Monoclinic ZnSiAsSb from first principles

ZnSiAsSb was derived from ZnSnAsSb (Cc) by replacing Sn by Si.

r2SCAN: meta-GGA DFT, gave the structure
HSE06: hybrid DFT, relaxed for itself
PBEsol: plane-wave DFT, relaxed for itself
r2SCAN+SOC: meta-GGA DFT, at the r2SCAN geometry

Computing times, on virtual CPUs of a shared AMD EPYC server
Method | k-points | One run
r2SCAN | 7×7×7 | 3.5 min on 1 CPU
PBEsol | 7×7×7 | 2.4 min on 1 CPU
r2SCAN+SOC | 7×7×7 | 2.8 min on 4 CPUs
HSEsol+SOC | 4×4×4 | 3.5 min on 8 CPUs
HSE06 | 7×7×7 | 2 min on 8 CPUs
One run is the wall time to compute the 8-atom cell from scratch, at fixed geometry with those k-points, plus any analysis of its bands, orbitals and charges, which differs between methods.

The crystal is monoclinic (Cc). Its primitive cell in extended XYZ format, in Å:
8
Lattice="4.129 -4.1301 0.0251 4.129 4.1301 0.0251 -4.0781 0 5.6774" pbc="T T T"
Zn 4.115 -2.986 0.026
Zn 2.076 2.986 2.865
As 4.215 -0.987 1.449
As 2.176 0.987 4.288
Si 2.295 -0.931 2.864
Si 0.256 0.931 5.703
Sb -1.886 1.059 4.267
Sb 0.153 -1.059 1.429

Zn has 2 As at 2.46 and 2 Sb at 2.62 to 2.63 Å; Si has 2 As at 2.39 and 2 Sb at 2.57 to 2.58 Å.

Band gap (eV): r2SCAN gives 1.11, HSE06 gives 1.45, PBEsol gives 0.75, r2SCAN+SOC gives 0.99
Formation energy (eV/atom): r2SCAN gives −0.135, HSE06 gives −0.145, PBEsol gives −0.045
Volume per atom (Å³): r2SCAN gives 24.31, HSE06 gives 24.47, PBEsol gives 24.02
Harmonic-mean hole mass (m_e): r2SCAN gives 0.15, HSE06 gives 0.17
Highest TO phonon at Γ (cm⁻¹): r2SCAN gives 372, PBEsol gives 369

In r2SCAN the valence edge is mainly As p and Sb p.

At 0 K, r2SCAN finds no imaginary vibration at the zone centre.